Computed properties of Au8Pb3Ge (P-4m2)

This crystal was built from Au2Pb (Fd-3m) by replacing 25% of the Pb by Ge in an ordered pattern.

How was it computed?
The geometry is from r2SCAN (our DFT code, 500 eV cutoff) under symmetry constraints. Values from PBEsol (our DFT code) and the machine-learned potential SevenNet-l3i5 follow a separate relaxation.

Computing times, on virtual CPUs of a shared Intel Xeon (Granite Rapids) server
Method | k-points | One run
r2SCAN (our DFT code) | 5×5×4 | 4.2 min on 1 CPU
r2SCAN (VASP) | 5×5×4 | not given
PBEsol (our DFT code) | 5×5×4 | 2.6 min on 1 CPU
SevenNet-l3i5 | n/a | under 1 s on 1 CPU
One run is the wall time to compute the 12-atom cell from scratch, at fixed geometry with those k-points, plus any analysis of its bands, orbitals and charges, which differs between methods.

A machine-learned potential finds that this structure, once disturbed, distorts and gains at least 20 meV per atom.

Where are the atoms?
The crystal is tetragonal (P-4m2). Its primitive cell in extended XYZ format, in Å:
12
Lattice="0 3.9962 -3.9962 0 3.9962 3.9962 7.9497 0 0" pbc="T T T"
Au 2.972 3.004 -3.004
Au 6.974 2.989 1.007
Au 2.972 0.992 -0.992
Au 6.974 5.003 -1.007
Au 4.95 1.007 1.007
Au 1.002 4.988 0.992
Au 4.95 2.989 2.989
Au 1.002 3.004 -0.992
Ge 1.987 1.998 1.998
Pb 5.962 1.998 -1.998
Pb 0.127 0 0
Pb 3.848 3.996 0

What is known of its stability?
At 0 K, PBEsol finds it unstable, with imaginary vibration at the zone centre (down to 38i cm⁻¹). In r2SCAN it is unstable against its elements.

What does the calculation predict?
Formation energy (eV/atom): r2SCAN gives 0.034, PBEsol gives 0.008, SevenNet-l3i5 gives −0.018
Volume per atom (Å³): r2SCAN gives 21.16, PBEsol gives 20.49, SevenNet-l3i5 gives 21.88

It has no band gap in r2SCAN.